Relaxed structures: RbMnVBr6

One point defect at a time was put into RbMnVBr6: Br vacancy; V interstitial; H interstitial. The perfect cell has 27 atoms. Its lattice was held, and the atoms relaxed.

RbMnVBr6 (P312), spin-polarized, relaxed in PBEsol:
{"group": "P312", "cell": {"a": 6.655, "c": 7.692}, "sites": [["Br", "6l", 0.3707, 0.011, 0.3109], ["Mn", "1d", "1/3", "2/3", 0.5], ["Rb", "1a", 0, 0, 0], ["V", "1f", "2/3", "1/3", 0.5]]}

A neutral Br vacancy in RbMnVBr6 (P312), 27-atom cell, spin-polarized, relaxed in r2SCAN:
26
Lattice="-3.381 5.856 7.7437 -3.381 -5.856 7.7437 6.762 0 7.7437" pbc="T T T"
Br 4.033 0.038 4.99
Br -2.043 -3.814 5.272
Br -2.357 0.045 5.398
Br -2.199 3.746 5.419
Rb 6.372 0.088 7.529
Rb 0.079 -0.128 7.779
Br -1.282 2.228 9.897
Br -4.202 0.005 9.981
Br -1.236 -2.453 10.104
Br 2.014 -3.666 10.221
Br 2.437 0.065 10.228
Br 2.173 3.643 10.202
V -3.378 1.943 11.447
Mn 3.523 -1.924 11.587
Mn -3.436 -1.923 11.662
V 3.44 1.943 11.705
Mn 0.05 3.482 11.698
V 0.051 -3.558 11.9
Br -2.32 0.119 12.932
Br -2.23 3.732 12.912
Br -2.047 -3.55 13.331
Br 1.349 -2.111 13.345
Br 1.368 2.068 13.333
Rb -0.163 0.041 15.619
Br 2.179 3.664 17.697
Br 2.117 -3.785 17.924

A neutral Br vacancy in RbMnVBr6 (P312), 27-atom cell, spin-polarized, relaxed in PBEsol:
26
Lattice="-3.3277 5.7638 7.6915 -3.3277 -5.7638 7.6915 6.6555 0 7.6915" pbc="T T T"
Br 4.002 0.022 5.047
Br -2.002 -3.761 5.23
Br -2.157 3.677 5.339
Rb 6.343 0.074 7.508
Rb 0.051 -0.072 7.728
Br -4.144 0.029 9.936
Br -1.253 2.221 9.897
Br -1.231 -2.39 10.002
Br 1.994 -3.64 10.151
Br 2.37 0.058 10.183
Br 2.123 3.609 10.165
V -3.312 1.928 11.392
Mn -3.369 -1.888 11.539
Mn 3.432 -1.911 11.532
V 3.367 1.904 11.606
Mn 0.055 3.482 11.682
V 0.05 -3.544 11.77
Br -2.271 0.123 12.822
Br -2.214 3.71 12.837
Br 4.356 0.043 13.003
Br -2.038 -3.506 13.165
Br 1.346 -2.122 13.242
Br 1.352 1.994 13.215
Rb -0.142 -0.01 15.499
Br 2.129 3.612 17.619
Br 2.046 -3.705 17.777

A neutral V interstitial in RbMnVBr6 (P312), 27-atom cell, spin-polarized, relaxed in r2SCAN:
{"group": "R32", "cell": {"a": 11.712, "c": 23.231}, "sites": [["Br", "18f", 0.0879, 0.5544, 0.568], ["Br", "18f", 0.0917, 0.546, 0.8939], ["Br", "18f", 0.106, 0.8873, 0.5629], ["Mn", "9e", 0, 0.3493, 0.5], ["Rb", "3a", 0, 0, 0], ["Rb", "6c", 0, 0, 0.3233], ["V", "3b", 0, 0, 0.5], ["V", "9e", 0, 0.6692, 0.5]]}

A neutral V interstitial in RbMnVBr6 (P312), 27-atom cell, spin-polarized, relaxed in PBEsol:
{"group": "R32", "cell": {"a": 11.528, "c": 23.075}, "sites": [["Br", "18f", 0.0884, 0.5567, 0.5673], ["Br", "18f", 0.0904, 0.5446, 0.8937], ["Br", "18f", 0.1055, 0.888, 0.5619], ["Mn", "9e", 0, 0.3517, 0.5], ["Rb", "3a", 0, 0, 0], ["Rb", "6c", 0, 0, 0.3233], ["V", "3b", 0, 0, 0.5], ["V", "9e", 0, 0.6714, 0.5]]}

A neutral H interstitial in RbMnVBr6 (P312), 27-atom cell, spin-polarized, relaxed in r2SCAN:
28
Lattice="-3.381 5.856 7.7437 -3.381 -5.856 7.7437 6.762 0 7.7437" pbc="T T T"
Br 4.163 0.04 5.35
Br -2.304 3.844 5.664
Br -2.706 0.225 6.223
Rb 0.352 -0.333 7.905
Br 1.805 -3.728 9.829
Br -1.268 2.174 9.838
Br -1.436 -2.3 10.169
Br 2.205 3.675 10.385
Br 2.377 0.107 10.598
Br 5.352 1.917 10.619
V -3.445 2.024 11.129
Mn 3.245 -2.2 11.294
V -0.125 -3.929 11.615
Mn -0.124 3.846 11.615
Mn -3.49 -2.185 11.925
V 3.2 2.032 12.102
Br -2.615 0.111 12.644
Br -2.454 3.677 12.842
Br 1.195 -2.306 13.061
Br -2.055 -3.722 13.396
Br 1.025 2.178 13.396
Rb -0.571 -0.333 15.332
Rb 3.257 -5.331 15.487
H 3.272 0.359 15.472
Br 2.472 0.219 17.031
Br 2.06 3.832 17.56
Br -4.414 0.041 17.882
Br 1.168 1.921 20.362

A neutral H interstitial in RbMnVBr6 (P312), 27-atom cell, spin-polarized, relaxed in PBEsol:
28
Lattice="-3.3277 5.7638 7.6915 -3.3277 -5.7638 7.6915 6.6555 0 7.6915" pbc="T T T"
Br 4.147 0.02 5.282
Br -2.264 3.82 5.551
Rb 0.314 -0.325 7.868
Br 1.767 -3.683 9.777
Br -1.246 2.164 9.792
Br -1.432 -2.262 10.106
Br 2.181 3.59 10.308
Br 2.316 0.098 10.541
Br 5.286 1.848 10.574
V -3.405 1.987 11.069
Mn 3.167 -2.17 11.236
V -0.119 -3.892 11.537
Mn -0.119 3.79 11.537
Mn -3.405 -2.17 11.839
V 3.167 1.987 12.005
Br -2.554 0.098 12.534
Br -2.419 3.59 12.766
Br 1.195 -2.262 12.969
Br -2.005 -3.683 13.298
Br 1.008 2.164 13.282
Br 3.982 0.266 13.836
Rb -0.552 -0.325 15.207
Rb 3.209 -5.264 15.383
H 3.209 0.425 15.383
Br 2.436 0.265 16.93
Br 2.026 3.82 17.523
Br -4.385 0.02 17.792
Br 1.131 1.848 20.192
